Relaxed structures: Cu3Se2

In Cu3Se2, one Se atom in 12 was replaced by Cl or Te. All runs used one cell of 30 atoms, in which the atoms and the lattice relaxed.

Cu3Se2 (Cm), relaxed in PBE (VASP):
{"group": "Cm", "cell": {"a": 9.047, "b": 9.043, "c": 4.377, "beta": 90.0}, "sites": [["Cu", "2a", 0.1456, 0, 0.2396], ["Cu", "2a", 0.3545, 0.5, 0.2393], ["Cu", "4b", 0.25, 0.25, 0.0001], ["Cu", "4b", 0.5, 0.1455, 0.7605], ["Se", "2a", 0.2301, 0.5, 0.7349], ["Se", "2a", 0.2698, 0, 0.735], ["Se", "4b", 0.5, 0.2698, 0.2651]]}

Cl substituting for Se in Cu3Se2 (Cm), 1 in 12, relaxed in PBE (VASP):
30
Lattice="6.414 -0.0217 4.3734 -0.0217 6.414 4.3734 -6.4028 -6.4028 4.3886" pbc="T T T"
Cu 0.021 0.003 0.047
Se -1.538 -1.751 3.244
Se 1.489 1.755 3.234
Cu -0.93 2.288 3.346
Cu -3.148 -3.336 4.274
Cu 0.016 0.017 4.348
Cu 3.2 3.217 4.421
Cu -2.218 -0.947 5.441
Cu 4.152 -0.938 5.435
Cu 2.28 0.935 5.435
Cu -4.101 -5.45 5.458
Se 1.752 -1.466 5.476
Se -1.761 1.457 5.521
Se -1.699 -4.917 5.562
Cl -4.697 -1.48 5.635
Se 4.678 1.46 5.568
Se 1.747 4.965 5.575
Cu 0.85 -2.368 7.482
Se 1.471 -4.697 7.614
Se -1.479 -1.747 7.614
Se 1.445 1.658 7.618
Cu -0.917 2.301 7.626
Se 4.951 4.685 7.608
Cu 0.899 4.117 7.703
Cu -0.966 -4.184 7.775
Cu -5.494 -2.276 7.821
Cu -0.139 0.048 8.648
Cu 3.213 3.213 8.721
Cu -2.254 -0.905 9.831
Cu 2.249 0.978 9.815

Te substituting for Se in Cu3Se2 (Cm), 1 in 12, relaxed in PBE (VASP):
30
Lattice="6.4077 0.0126 4.3962 0.0126 6.4077 4.3962 -6.4493 -6.4493 4.4386" pbc="T T T"
Cu 0 -0.002 0.017
Se -1.477 -1.739 3.236
Se 1.469 1.708 3.251
Cu -0.952 2.246 3.337
Cu 0.882 4.08 3.531
Cu -3.198 -3.248 4.36
Cu 0.004 -0.003 4.406
Cu 3.208 3.211 4.413
Cu -4.174 -5.496 5.485
Cu -2.23 -0.935 5.45
Cu 4.128 -0.923 5.466
Cu 2.274 0.93 5.466
Se 4.683 1.486 5.548
Se 1.72 -1.477 5.577
Se -1.727 1.471 5.566
Se 1.758 4.955 5.627
Te -4.741 -1.543 5.665
Se 1.44 -4.715 7.649
Se -1.517 -1.757 7.649
Se 1.471 1.733 7.633
Se 4.918 4.68 7.648
Cu -0.975 -4.173 7.749
Cu 0.877 -2.321 7.698
Cu -0.932 2.265 7.749
Cu 0.937 4.135 7.764
Cu -0.038 0.013 8.756
Cu 3.207 3.214 8.802
Cu 2.275 0.98 9.846
Cu -2.286 -0.964 9.881
Se -1.751 1.446 9.966
